Computed properties of Pb2CdSnSe4 (R-3m)

The starting structure is that of Pb3CdSe4 (R-3m), with 1/3 of the Pb replaced by Sn in one ordered arrangement.

Structure relaxed by r2SCAN in a DFT program. Relaxed separately: the hybrid HSE06, PBEsol and r2SCAN+SOC.

Computing times, on virtual CPUs of a shared AMD EPYC server
Method | k-points | One run
r2SCAN | 7×7×7 | 72 s on 1 CPU
PBEsol | 7×7×7 | 40 s on 1 CPU
r2SCAN+SOC | 7×7×7 | 76 s on 4 CPUs
HSE06 | 4×4×4 | 62 s on 2 CPUs
HISS | 4×4×4 | 72 s on 2 CPUs
One run is the wall time to compute the 8-atom cell from scratch, at fixed geometry with those k-points, plus any analysis of its bands, orbitals and charges, which differs between methods. Semilocal runs correct the energies, forces and stresses of HSE06 and HISS for a coarse k-mesh, and a single run's time leaves them out.

The HSE06 k-mesh is coarse, which can put its gap about 0.05 eV off.

The crystal is trigonal (R-3m). Its primitive cell in extended XYZ format, in Å:
8
Lattice="2.1264 3.6831 0 -2.1264 3.6831 0 0 -2.4554 13.8972" pbc="T T T"
Se 0 4.911 8.678
Se 0 2.455 12.377
Se 0 2.455 1.52
Se 0 0 5.219
Cd 0 0 0
Sn 0 2.455 6.949
Pb 0 4.911 3.379
Pb 0 0 10.518

Cd has 6 Se at 2.89 Å; Sn has 6 Se at 3.00 Å; Pb has 6 Se at 3.07 to 3.08 Å.

Property | r2SCAN | HSE06 | PBEsol | r2SCAN+SOC
Band gap (eV) | 0.49 | 0.60 | 0.09 | 0.26
Formation energy (eV/atom) | −0.599 | −0.547 | −0.496 | −0.542
Volume per atom (Å³) | 27.21 | 27.16 | 26.27 | 27.13
Bulk modulus (GPa) | 56 | n/a | 58 | n/a
Harmonic-mean electron mass (m_e) | 0.150 | 0.146 | n/a | n/a
Harmonic-mean hole mass (m_e) | 0.26 | 0.25 | n/a | n/a
Shear modulus (GPa) | 24 | n/a | 25 | n/a
Debye temperature from elasticity (K) | 200 | n/a | 202 | n/a
Highest TO phonon at Γ (cm⁻¹) | n/a | n/a | 156 | n/a

In r2SCAN the gap is direct; the valence edge is mainly Se p; the conduction edge is mainly Pb p, Sn p and Se s.

At 0 K, PBEsol finds no imaginary vibration at the zone centre.